Relaxed structures: MgZn2O3

Biaxial strain was applied to MgZn2O3 in the (001) plane. Positive strain is tensile. Indices refer to the conventional cell of the ordered crystal (Cm). On the hexagonal axes of the simpler crystal in which Mg and Zn aren't told apart, (001) is of the type {0001}. The atoms and the rest of the lattice relaxed, so that the only stress is the imposed one.

MgZn2O3 (Cm), -1.6% biaxial strain in the (001) plane, relaxed in LDA (VASP):
{"group": "Cm", "cell": {"a": 16.414, "b": 3.17, "c": 5.203, "beta": 90.0}, "sites": [["Mg", "2a", 0.2768, 0.5, 0.0004], ["Mg", "2a", 0.4446, 0, 0.0012], ["O", "2a", 0.0556, 0.5, 0.8769], ["O", "2a", 0.1111, 0, 0.3754], ["O", "2a", 0.2227, 0, 0.8776], ["O", "2a", 0.2778, 0.5, 0.3757], ["O", "2a", 0.3887, 0.5, 0.8825], ["O", "2a", 0.4442, 0, 0.377], ["Zn", "2a", 0.0557, 0.5, 0.5028], ["Zn", "2a", 0.1116, 0, 0.9999], ["Zn", "2a", 0.2224, 0, 0.5042], ["Zn", "2a", 0.389, 0.5, 0.5084]]}

MgZn2O3 (Cm), -0.8% biaxial strain in the (001) plane, relaxed in LDA (VASP):
{"group": "Cm", "cell": {"a": 16.547, "b": 3.196, "c": 5.16, "beta": 90.0}, "sites": [["Mg", "2a", 0.2769, 0.5, 0.9986], ["Mg", "2a", 0.4446, 0, 0.9993], ["O", "2a", 0.0557, 0.5, 0.8791], ["O", "2a", 0.111, 0, 0.3776], ["O", "2a", 0.2227, 0, 0.8797], ["O", "2a", 0.2777, 0.5, 0.378], ["O", "2a", 0.3887, 0.5, 0.8842], ["O", "2a", 0.4442, 0, 0.3791], ["Zn", "2a", 0.0557, 0.5, 0.5007], ["Zn", "2a", 0.1116, 0, 0.9977], ["Zn", "2a", 0.2222, 0, 0.5021], ["Zn", "2a", 0.3889, 0.5, 0.506]]}

MgZn2O3 (Cm), +0.8% biaxial strain in the (001) plane, relaxed in LDA (VASP):
{"group": "Cm", "cell": {"a": 16.814, "b": 3.248, "c": 5.07, "beta": 90.0}, "sites": [["Mg", "2a", 0.277, 0.5, 0.0055], ["Mg", "2a", 0.4446, 0, 0.0049], ["O", "2a", 0.0558, 0.5, 0.1164], ["O", "2a", 0.1109, 0, 0.618], ["O", "2a", 0.2226, 0, 0.1159], ["O", "2a", 0.2776, 0.5, 0.6172], ["O", "2a", 0.3888, 0.5, 0.112], ["O", "2a", 0.4442, 0, 0.6163], ["Zn", "2a", 0.0558, 0.5, 0.5037], ["Zn", "2a", 0.1117, 0, 0.0069], ["Zn", "2a", 0.222, 0, 0.5023], ["Zn", "2a", 0.3889, 0.5, 0.499]]}

MgZn2O3 (Cm), +1.6% biaxial strain in the (001) plane, relaxed in LDA (VASP):
{"group": "Cm", "cell": {"a": 16.948, "b": 3.273, "c": 5.018, "beta": 90.0}, "sites": [["Mg", "2a", 0.277, 0.5, 0.0078], ["Mg", "2a", 0.4445, 0, 0.0073], ["O", "2a", 0.0559, 0.5, 0.1138], ["O", "2a", 0.1109, 0, 0.6155], ["O", "2a", 0.2226, 0, 0.1134], ["O", "2a", 0.2776, 0.5, 0.6146], ["O", "2a", 0.3888, 0.5, 0.1098], ["O", "2a", 0.4443, 0, 0.6138], ["Zn", "2a", 0.0559, 0.5, 0.5062], ["Zn", "2a", 0.1117, 0, 0.0094], ["Zn", "2a", 0.222, 0, 0.5049], ["Zn", "2a", 0.3889, 0.5, 0.5017]]}

MgZn2O3 (Cm), +1.6% biaxial strain in the (001) plane, other dimensions held, relaxed in LDA (VASP):
{"group": "Cm", "cell": {"a": 16.948, "b": 3.273, "c": 5.116, "beta": 90.0}, "sites": [["Mg", "2a", 0.2769, 0.5, 0.0053], ["Mg", "2a", 0.4446, 0, 0.0048], ["O", "2a", 0.056, 0.5, 0.1169], ["O", "2a", 0.1109, 0, 0.6183], ["O", "2a", 0.2225, 0, 0.1164], ["O", "2a", 0.2776, 0.5, 0.6172], ["O", "2a", 0.3888, 0.5, 0.1129], ["O", "2a", 0.4443, 0, 0.6164], ["Zn", "2a", 0.0558, 0.5, 0.5032], ["Zn", "2a", 0.1117, 0, 0.0063], ["Zn", "2a", 0.222, 0, 0.5018], ["Zn", "2a", 0.3888, 0.5, 0.4988]]}
